Relaxed structures: Se

One point defect at a time was put into strained Se: Se vacancy; Se interstitial; O interstitial. The perfect cell has 27 atoms. Its lattice was held, and the atoms relaxed.

Se (P3121), under -0.8% of biaxial strain in the (0001) plane, relaxed in PBE (VASP):
{"group": "P3_121", "cell": {"a": 4.029, "c": 5.283}, "sites": [["Se", "3b", 0, 0.7555, "1/6"]]}

A neutral Se vacancy in Se (P3121), under -0.8% of biaxial strain in the (0001) plane, 27-atom cell, relaxed in PBE (VASP):
{"group": "C2", "cell": {"a": 12.663, "b": 12.088, "c": 8.753, "beta": 93.68}, "sites": [["Se", "2b", 0, 0.3531, 0.5], ["Se", "2b", 0, 0.6982, 0.5], ["Se", "4c", 0.0682, 0.8236, 0.3116], ["Se", "4c", 0.0694, 0.4806, 0.3094], ["Se", "4c", 0.075, 0.1436, 0.3089], ["Se", "4c", 0.0945, 0.9916, 0.0316], ["Se", "4c", 0.0952, 0.6536, 0.0284], ["Se", "4c", 0.0962, 0.319, 0.0244], ["Se", "4c", 0.1646, 0.1972, 0.8291], ["Se", "4c", 0.1647, 0.5273, 0.8404], ["Se", "4c", 0.1686, 0.8649, 0.8316], ["Se", "4c", 0.2393, 0.9846, 0.6403], ["Se", "4c", 0.2399, 0.321, 0.6406], ["Se", "4c", 0.2408, 0.6535, 0.6499]]}

A neutral Se interstitial in Se (P3121), under -0.8% of biaxial strain in the (0001) plane, 27-atom cell, relaxed in PBE (VASP):
28
Lattice="6.044 3.4895 -5.2832 -6.044 3.4895 -5.2832 0 6.979 5.2832" pbc="T T T"
Se -1.426 6.651 -7.688
Se 0.254 5.656 -6.446
Se -5.11 3.597 -5.341
Se -3.195 7.083 -5.337
Se -1.154 10.47 -5.253
Se 1.286 7.25 -4.993
Se 5.513 4.824 -3.869
Se -2.585 4.316 -3.599
Se 1.424 4.345 -3.552
Se -4.644 7.817 -3.509
Se -0.5 7.921 -3.512
Se 3.617 8.142 -3.489
Se -2.76 11.024 -3.532
Se 1.537 11.332 -3.505
Se 3.509 6.312 -1.858
Se 1.346 2.653 -1.791
Se -4.653 6.062 -1.782
Se -0.543 6.178 -1.819
Se -2.797 9.274 -1.785
Se 1.482 9.556 -1.771
Se -2.482 2.787 -1.707
Se -0.962 3.808 -0.078
Se -3.146 6.953 -0.052
Se 0.922 6.998 -0.021
Se -1.301 10.17 -0.029
Se 2.909 10.466 -0.009
Se -0.584 7.866 1.741
Se -0.563 6.185 3.537

A neutral O interstitial in Se (P3121), under -0.8% of biaxial strain in the (0001) plane, 27-atom cell, relaxed in PBE (VASP):
28
Lattice="6.044 3.4895 -5.2832 -6.044 3.4895 -5.2832 0 6.979 5.2832" pbc="T T T"
Se -0.438 7.786 -8.811
Se -0.524 6.134 -7.013
Se -1.038 10.434 -5.26
Se -1.064 3.495 -5.207
Se -3.065 6.955 -5.236
Se 0.864 7.034 -5.215
O 2.574 4.52 -4.371
Se -2.587 4.349 -3.482
Se -4.551 7.803 -3.494
Se 3.497 7.812 -3.491
Se -0.628 7.918 -3.481
Se -2.539 11.326 -3.535
Se 1.458 11.323 -3.506
Se 1.167 4.522 -3.177
Se 1.535 9.601 -1.775
Se -2.544 2.624 -1.736
Se 1.449 2.672 -1.684
Se -4.575 6.096 -1.73
Se 3.491 6.119 -1.723
Se -0.711 6.201 -1.678
Se -2.527 9.643 -1.73
Se 3.279 10.282 -0.282
Se -1.081 3.476 0.031
Se -3.108 6.97 0.035
Se 0.902 6.97 0.01
Se -4.971 10.425 0.022
Se -0.512 7.787 1.814
Se -0.372 6.005 3.502
